Relaxed structures: HfRu

In HfRu, every Hf atom was replaced by Al, Ti, Fe or Ga. Each began in the structure of HfRu, and the atoms and the lattice relaxed within its symmetry.

HfRu (Pm-3m), relaxed in PW91 (VASP):
{"group": "Pm-3m", "cell": {"a": 3.244}, "sites": [["Hf", "1a", 0, 0, 0], ["Ru", "1b", 0.5, 0.5, 0.5]]}

HfRu (Pm-3m), relaxed in r2SCAN+rVV10 (VASP):
{"group": "Pm-3m", "cell": {"a": 3.218}, "sites": [["Hf", "1a", 0, 0, 0], ["Ru", "1b", 0.5, 0.5, 0.5]]}

TiRu (Pm-3m), relaxed in PW91 (VASP):
{"group": "Pm-3m", "cell": {"a": 3.082}, "sites": [["Ru", "1b", 0.5, 0.5, 0.5], ["Ti", "1a", 0, 0, 0]]}

FeRu (Pm-3m), spin-polarized, relaxed in PW91 (VASP):
{"group": "Pm-3m", "cell": {"a": 2.954}, "sites": [["Fe", "1a", 0, 0, 0], ["Ru", "1b", 0.5, 0.5, 0.5]]}

FeRu (Pm-3m), spin-polarized, relaxed in r2SCAN+rVV10 (VASP) (doubtful):
{"group": "Pm-3m", "cell": {"a": 2.965}, "sites": [["Fe", "1a", 0, 0, 0], ["Ru", "1b", 0.5, 0.5, 0.5]]}

FeRu (Pm-3m), spin-polarized, relaxed in revPBE (SIESTA):
{"group": "Pm-3m", "cell": {"a": 2.99}, "sites": [["Fe", "1a", 0, 0, 0], ["Ru", "1b", 0.5, 0.5, 0.5]]}

AlRu (Pm-3m), held on the lattice of HfRu, relaxed in PBEsol (GPAW):
{"group": "Pm-3m", "cell": {"a": 3.21}, "sites": [["Al", "1a", 0, 0, 0], ["Ru", "1b", 0.5, 0.5, 0.5]]}

AlRu (Pm-3m), held on the lattice of HfRu, relaxed in PW91 (VASP):
{"group": "Pm-3m", "cell": {"a": 3.244}, "sites": [["Al", "1a", 0, 0, 0], ["Ru", "1b", 0.5, 0.5, 0.5]]}

AlRu (Pm-3m), held on the lattice of HfRu, relaxed in revPBE (SIESTA):
{"group": "Pm-3m", "cell": {"a": 3.265}, "sites": [["Al", "1a", 0, 0, 0], ["Ru", "1b", 0.5, 0.5, 0.5]]}
